Trigonal Eu2MgB2O6 from first principles

The starting structure is that of Ba2MgB2O6 (R-3m), with Ba replaced by Eu.

VASP relaxed the atoms and the lattice in PBE+U, with PBE PAW potentials (B, O, Mg, Eu), a 520 eV cutoff, Gaussian smearing of 0.05 eV, U = 6 eV on Eu f and 5×5×5 k-points along the computed cell's own vectors. The spins are collinear and spin–orbit coupling is left out, so no moment has an orbital part. An atom's moment is the part within a sphere round it, so the atoms' moments needn't add up to the cell's. In a test, a search of spin orders like the one below ended with antiparallel spins for three in four known antiferromagnets, and with parallel ones for seven in eight ferromagnets.

Computing times, on virtual CPUs of a shared Intel Xeon server
Method | k-points | Work | Runs | Total CPU time
PBE+U (VASP) | 5×5×5 | 1 cell of 11 atoms, relaxed | 7 | 2.1 h
A total includes any relaxation, mostly from another method's geometry, and further runs for band edges, spin states, other properties or references, whose cells and meshes can differ.

A machine-learned potential finds that the relaxed structure, once disturbed, distorts and gains about 16 meV per atom or more. The PBE+U formation energy is against the pure elements, each relaxed by the same method. It includes the fitted corrections of Wang et al. (2021) that the Materials Project uses: −0.687 eV for each O. In a test on known compounds, such values lay typically 0.05 eV per atom from measured enthalpies, and over 0.18 in one case of ten. It doesn't show whether the crystal is stable against other compounds.

The crystal is trigonal (R-3m). Its 11-atom cell in POSCAR format:
Eu2MgB2O6
1.0
2.617 1.5109 5.4223
-2.617 1.5109 5.4223
0 -3.0219 5.4223
B O Mg Eu
2 6 1 2
Direct
0.5861 0.5861 0.5861
0.4139 0.4139 0.4139
0.2605 0.7206 0.2605
0.7206 0.2605 0.2605
0.2605 0.2605 0.7206
0.7395 0.7395 0.2794
0.2794 0.7395 0.7395
0.7395 0.2794 0.7395
0 0 0
0.2189 0.2189 0.2189
0.7811 0.7811 0.7811

Spin moments in μB, in the same order of atoms:
PBE+U: 0.00 0.00 −0.02 −0.02 −0.02 −0.02 −0.02 −0.02 0.00 6.74 6.74

Net spin moment of the 11-atom cell: PBE+U gives 14.00 μB
Formation energy: PBE+U gives −3.147 eV/atom
Volume: PBE+U gives 11.70 Å³ per atom

In PBE+U the state given has parallel spins, and a gap at the computed k-points. Its spins started with sizes of 7 μB on Eu. The crystal was first relaxed from a start with parallel spins, and two other patterns of signs were then tried at that geometry. The first state is the one given. The nearest other had antiparallel spins that cancel, and lay 4 meV per atom of Eu above it. So small a difference leaves the true order open. The relaxation kept the symmetry of the atoms and their starting spins. Any distortions of under 0.02 Å were then averaged out.